KSrHgSb (P-43m)

KSrHgSb was modelled from KBaHgSb (F-43m) by rearranging the K and Ba atoms into a pattern of space group P-43m, then replacing Ba by Sr.

How was it computed?
r2SCAN: meta-GGA DFT (VASP), gave the structure
HSE06: hybrid DFT (VASP), at the r2SCAN geometry
PBEsol: plane-wave DFT (VASP), relaxed for itself

Computing times, on virtual CPUs of a shared Intel Xeon server
Method | k-points | One run
r2SCAN (VASP) | 3×3×3 | 6.4 min on 2 CPUs
PBEsol (VASP) | 3×3×3 | 2.6 min on 2 CPUs
SCAN (VASP) | 3×3×3 | 4.2 min on 6 CPUs
TASK (VASP) | 3×3×3 | 6 min on 2 CPUs
DD-r2SCANH (VASP) | 2×2×2 | 4.9 min on 16 CPUs
HSE06 (VASP) | 2×2×2 | 3.9 min on 16 CPUs
One run is the wall time to compute the 16-atom cell from scratch, at fixed geometry with those k-points, plus any analysis of its bands, orbitals and charges, which differs between methods. One run of DD-r2SCANH (VASP) leaves out the run for its permittivity. Semilocal runs correct the energies, forces and stresses of HSE06 (VASP) for a coarse k-mesh, and a single run's time leaves them out.

Spin-orbit coupling is left out of the properties listed below, though the crystal holds Hg and Sb. The HSE06 k-mesh is coarse, which can put its gap about 0.05 eV off.

Where are the atoms?
{"space_group": "P-43m (No. 215)", "abc_angstrom": [8.162, 8.162, 8.162], "angles": [90, 90, 90], "sites": [["K", "3d", 0, 0, 0.5], ["Sr", "1b", 0.5, 0.5, 0.5], ["Sb", "4e", 0.2642, 0.2642, 0.7358], ["Sr", "3c", 0, 0.5, 0.5], ["K", "1a", 0, 0, 0], ["Hg", "4e", 0.2563, 0.2563, 0.2563]]}

What does the calculation predict?
Property | r2SCAN | HSE06 | PBEsol
Band gap (eV) | 1.33 | 1.42 | 1.00
Formation energy (eV/atom) | −0.789 | n/a | −0.654
Volume per atom (Å³) | 33.99 | n/a | 32.53
Bulk modulus (GPa) | 24 | n/a | 24
Harmonic-mean electron mass (m_e) | n/a | 0.401 | n/a
Harmonic-mean hole mass (m_e) | 0.43 | 0.40 | 0.36

In r2SCAN the valence edge is mainly Sb p and Hg s. TASK in the program VASP disagrees on the band gap, giving 1.95 eV.

What is known of its stability?
At 0 K, PBEsol finds a vibration that is very soft or unstable, though PBEsol in the program GPAW finds no imaginary vibration at the zone centre.